Relaxed structures: Sr6S5Se

Biaxial strain was applied to Sr6S5Se in the (001) plane. Positive strain is tensile. Indices refer to the conventional cell of the ordered crystal (C2/m). On the cubic axes of the simpler crystal in which S and Se aren't told apart, (001) is of the type {111}. The atoms and the rest of the lattice relaxed, so that the only stress is the imposed one.

Sr6S5Se (C2/m), relaxed in r2SCAN+D3(BJ)-ATM:
{"group": "C2/m", "cell": {"a": 7.415, "b": 12.842, "c": 7.414, "beta": 109.48}, "sites": [["S", "2d", 0, 0.5, 0.5], ["S", "4g", 0, 0.3333, 0], ["S", "4h", 0, 0.166, 0.5], ["Se", "2a", 0, 0, 0], ["Sr", "4i", 0.2456, 0.5, 0.2534], ["Sr", "8j", 0.2464, 0.3305, 0.7477]]}

Sr6S5Se (C2/m), +0.75% biaxial strain in the (001) plane, relaxed in HSE06:
{"group": "C2/m", "cell": {"a": 7.497, "b": 12.985, "c": 7.409, "beta": 109.72}, "sites": [["S", "2d", 0, 0.5, 0.5], ["S", "4g", 0, 0.3334, 0], ["S", "4h", 0, 0.1661, 0.5], ["Se", "2a", 0, 0, 0], ["Sr", "4i", 0.2456, 0.5, 0.2537], ["Sr", "8j", 0.2463, 0.3305, 0.7478]]}

Sr6S5Se (C2/m), +0.75% biaxial strain in the (001) plane, relaxed in PBEsol:
{"group": "C2/m", "cell": {"a": 7.414, "b": 12.841, "c": 7.323, "beta": 109.73}, "sites": [["S", "2d", 0, 0.5, 0.5], ["S", "4g", 0, 0.3333, 0], ["S", "4h", 0, 0.1659, 0.5], ["Se", "2a", 0, 0, 0], ["Sr", "4i", 0.2455, 0.5, 0.2536], ["Sr", "8j", 0.2463, 0.3305, 0.7477]]}

Sr6S5Se (C2/m), +0.75% biaxial strain in the (001) plane, relaxed in r2SCAN:
{"group": "C2/m", "cell": {"a": 7.505, "b": 12.999, "c": 7.417, "beta": 109.72}, "sites": [["S", "2d", 0, 0.5, 0.5], ["S", "4g", 0, 0.3334, 0], ["S", "4h", 0, 0.1661, 0.5], ["Se", "2a", 0, 0, 0], ["Sr", "4i", 0.2457, 0.5, 0.2536], ["Sr", "8j", 0.2464, 0.3305, 0.7478]]}

Sr6S5Se (C2/m), +0.75% biaxial strain in the (001) plane, relaxed in r2SCAN+D3(BJ)-ATM:
{"group": "C2/m", "cell": {"a": 7.471, "b": 12.939, "c": 7.381, "beta": 109.72}, "sites": [["S", "2d", 0, 0.5, 0.5], ["S", "4g", 0, 0.3333, 0], ["S", "4h", 0, 0.166, 0.5], ["Se", "2a", 0, 0, 0], ["Sr", "4i", 0.2457, 0.5, 0.2535], ["Sr", "8j", 0.2464, 0.3305, 0.7477]]}

Sr6S5Se (C2/m), +1.5% biaxial strain in the (001) plane, relaxed in HSE06:
{"group": "C2/m", "cell": {"a": 7.553, "b": 13.081, "c": 7.378, "beta": 109.96}, "sites": [["S", "2d", 0, 0.5, 0.5], ["S", "4g", 0, 0.3334, 0], ["S", "4h", 0, 0.1662, 0.5], ["Se", "2a", 0, 0, 0], ["Sr", "4i", 0.2456, 0.5, 0.2539], ["Sr", "8j", 0.2463, 0.3304, 0.7479]]}

Sr6S5Se (C2/m), +1.5% biaxial strain in the (001) plane, relaxed in PBEsol:
{"group": "C2/m", "cell": {"a": 7.469, "b": 12.936, "c": 7.289, "beta": 109.98}, "sites": [["S", "2d", 0, 0.5, 0.5], ["S", "4g", 0, 0.3333, 0], ["S", "4h", 0, 0.166, 0.5], ["Se", "2a", 0, 0, 0], ["Sr", "4i", 0.2456, 0.5, 0.2537], ["Sr", "8j", 0.2463, 0.3305, 0.7477]]}

Sr6S5Se (C2/m), +1.5% biaxial strain in the (001) plane, relaxed in r2SCAN:
{"group": "C2/m", "cell": {"a": 7.561, "b": 13.096, "c": 7.385, "beta": 109.96}, "sites": [["S", "2d", 0, 0.5, 0.5], ["S", "4g", 0, 0.3334, 0], ["S", "4h", 0, 0.1662, 0.5], ["Se", "2a", 0, 0, 0], ["Sr", "4i", 0.2457, 0.5, 0.2537], ["Sr", "8j", 0.2464, 0.3305, 0.7479]]}

Sr6S5Se (C2/m), +1.5% biaxial strain in the (001) plane, relaxed in r2SCAN+D3(BJ)-ATM:
{"group": "C2/m", "cell": {"a": 7.526, "b": 13.035, "c": 7.348, "beta": 109.97}, "sites": [["S", "2d", 0, 0.5, 0.5], ["S", "4g", 0, 0.3334, 0], ["S", "4h", 0, 0.1661, 0.5], ["Se", "2a", 0, 0, 0], ["Sr", "4i", 0.2457, 0.5, 0.2536], ["Sr", "8j", 0.2464, 0.3305, 0.7478]]}

Sr6S5Se (C2/m), +2.25% biaxial strain in the (001) plane, relaxed in HSE06:
{"group": "C2/m", "cell": {"a": 7.609, "b": 13.178, "c": 7.346, "beta": 110.2}, "sites": [["S", "2d", 0, 0.5, 0.5], ["S", "4g", 0, 0.3334, 0], ["S", "4h", 0, 0.1663, 0.5], ["Se", "2a", 0, 0, 0], ["Sr", "4i", 0.2456, 0.5, 0.254], ["Sr", "8j", 0.2463, 0.3304, 0.7479]]}

Sr6S5Se (C2/m), +2.25% biaxial strain in the (001) plane, relaxed in PBEsol:
{"group": "C2/m", "cell": {"a": 7.524, "b": 13.032, "c": 7.255, "beta": 110.23}, "sites": [["S", "2d", 0, 0.5, 0.5], ["S", "4g", 0, 0.3334, 0], ["S", "4h", 0, 0.1661, 0.5], ["Se", "2a", 0, 0, 0], ["Sr", "4i", 0.2456, 0.5, 0.2539], ["Sr", "8j", 0.2463, 0.3305, 0.7478]]}

Sr6S5Se (C2/m), +2.25% biaxial strain in the (001) plane, relaxed in r2SCAN:
{"group": "C2/m", "cell": {"a": 7.617, "b": 13.193, "c": 7.353, "beta": 110.21}, "sites": [["S", "2d", 0, 0.5, 0.5], ["S", "4g", 0, 0.3334, 0], ["S", "4h", 0, 0.1663, 0.5], ["Se", "2a", 0, 0, 0], ["Sr", "4i", 0.2457, 0.5, 0.2538], ["Sr", "8j", 0.2464, 0.3305, 0.7479]]}

Sr6S5Se (C2/m), +2.25% biaxial strain in the (001) plane, relaxed in r2SCAN+D3(BJ)-ATM:
{"group": "C2/m", "cell": {"a": 7.582, "b": 13.131, "c": 7.315, "beta": 110.22}, "sites": [["S", "2d", 0, 0.5, 0.5], ["S", "4g", 0, 0.3334, 0], ["S", "4h", 0, 0.1662, 0.5], ["Se", "2a", 0, 0, 0], ["Sr", "4i", 0.2457, 0.5, 0.2538], ["Sr", "8j", 0.2464, 0.3305, 0.7479]]}

Sr6S5Se (C2/m), +2.25% biaxial strain in the (001) plane, other dimensions held, relaxed in HSE06:
{"group": "C2/m", "cell": {"a": 7.609, "b": 13.178, "c": 7.459, "beta": 109.88}, "sites": [["S", "2d", 0, 0.5, 0.5], ["S", "4g", 0, 0.3334, 0], ["S", "4h", 0, 0.1664, 0.5], ["Se", "2a", 0, 0, 0], ["Sr", "4i", 0.2456, 0.5, 0.2539], ["Sr", "8j", 0.2463, 0.3304, 0.748]]}

Sr6S5Se (C2/m), +2.25% biaxial strain in the (001) plane, other dimensions held, relaxed in PBEsol:
{"group": "C2/m", "cell": {"a": 7.524, "b": 13.032, "c": 7.376, "beta": 109.88}, "sites": [["S", "2d", 0, 0.5, 0.5], ["S", "4g", 0, 0.3334, 0], ["S", "4h", 0, 0.1662, 0.5], ["Se", "2a", 0, 0, 0], ["Sr", "4i", 0.2456, 0.5, 0.2538], ["Sr", "8j", 0.2463, 0.3304, 0.7478]]}

Sr6S5Se (C2/m), +2.25% biaxial strain in the (001) plane, other dimensions held, relaxed in r2SCAN:
{"group": "C2/m", "cell": {"a": 7.617, "b": 13.193, "c": 7.467, "beta": 109.88}, "sites": [["S", "2d", 0, 0.5, 0.5], ["S", "4g", 0, 0.3334, 0], ["S", "4h", 0, 0.1664, 0.5], ["Se", "2a", 0, 0, 0], ["Sr", "4i", 0.2457, 0.5, 0.2538], ["Sr", "8j", 0.2464, 0.3305, 0.748]]}

Sr6S5Se (C2/m), +2.25% biaxial strain in the (001) plane, other dimensions held, relaxed in r2SCAN+D3(BJ)-ATM:
{"group": "C2/m", "cell": {"a": 7.582, "b": 13.131, "c": 7.432, "beta": 109.88}, "sites": [["S", "2d", 0, 0.5, 0.5], ["S", "4g", 0, 0.3334, 0], ["S", "4h", 0, 0.1663, 0.5], ["Se", "2a", 0, 0, 0], ["Sr", "4i", 0.2457, 0.5, 0.2537], ["Sr", "8j", 0.2464, 0.3305, 0.7479]]}
